Relaxed structures: AuCu3

One point defect at a time was put into AuCu3: Cu vacancy; Au-on-Cu antisite; Au vacancy. The perfect cell has 32 atoms. Its lattice was held, and the atoms relaxed.

A neutral Cu vacancy in AuCu3 (Pm-3m), 32-atom cell, relaxed in PBEsol (VASP):
{"group": "P4/mmm", "cell": {"a": 7.43, "c": 7.43}, "sites": [["Au", "4j", 0.2441, 0.2441, 0], ["Au", "4k", 0.2504, 0.2504, 0.5], ["Cu", "1b", 0, 0, 0.5], ["Cu", "1c", 0.5, 0.5, 0], ["Cu", "1d", 0.5, 0.5, 0.5], ["Cu", "2e", 0, 0.5, 0.5], ["Cu", "2f", 0, 0.5, 0], ["Cu", "8s", 0, 0.2496, 0.2504], ["Cu", "8t", 0.2504, 0.5, 0.2474]]}

A neutral Au-on-Cu antisite in AuCu3 (Pm-3m), 32-atom cell, relaxed in PBEsol (VASP):
{"group": "P4/mmm", "cell": {"a": 7.43, "c": 7.43}, "sites": [["Au", "1a", 0, 0, 0], ["Au", "4j", 0.2574, 0.2574, 0], ["Au", "4k", 0.2492, 0.2492, 0.5], ["Cu", "1b", 0, 0, 0.5], ["Cu", "1c", 0.5, 0.5, 0], ["Cu", "1d", 0.5, 0.5, 0.5], ["Cu", "2e", 0, 0.5, 0.5], ["Cu", "2f", 0, 0.5, 0], ["Cu", "8s", 0, 0.2562, 0.2515], ["Cu", "8t", 0.2504, 0.5, 0.2532]]}

A neutral Au vacancy in AuCu3 (Pm-3m), 32-atom cell, relaxed in PBEsol (VASP):
{"group": "Pm-3m", "cell": {"a": 7.43}, "sites": [["Au", "1b", 0.5, 0.5, 0.5], ["Au", "3c", 0, 0.5, 0.5], ["Au", "3d", 0, 0, 0.5], ["Cu", "12i", 0, 0.2433, 0.2433], ["Cu", "12j", 0.249, 0.249, 0.5]]}
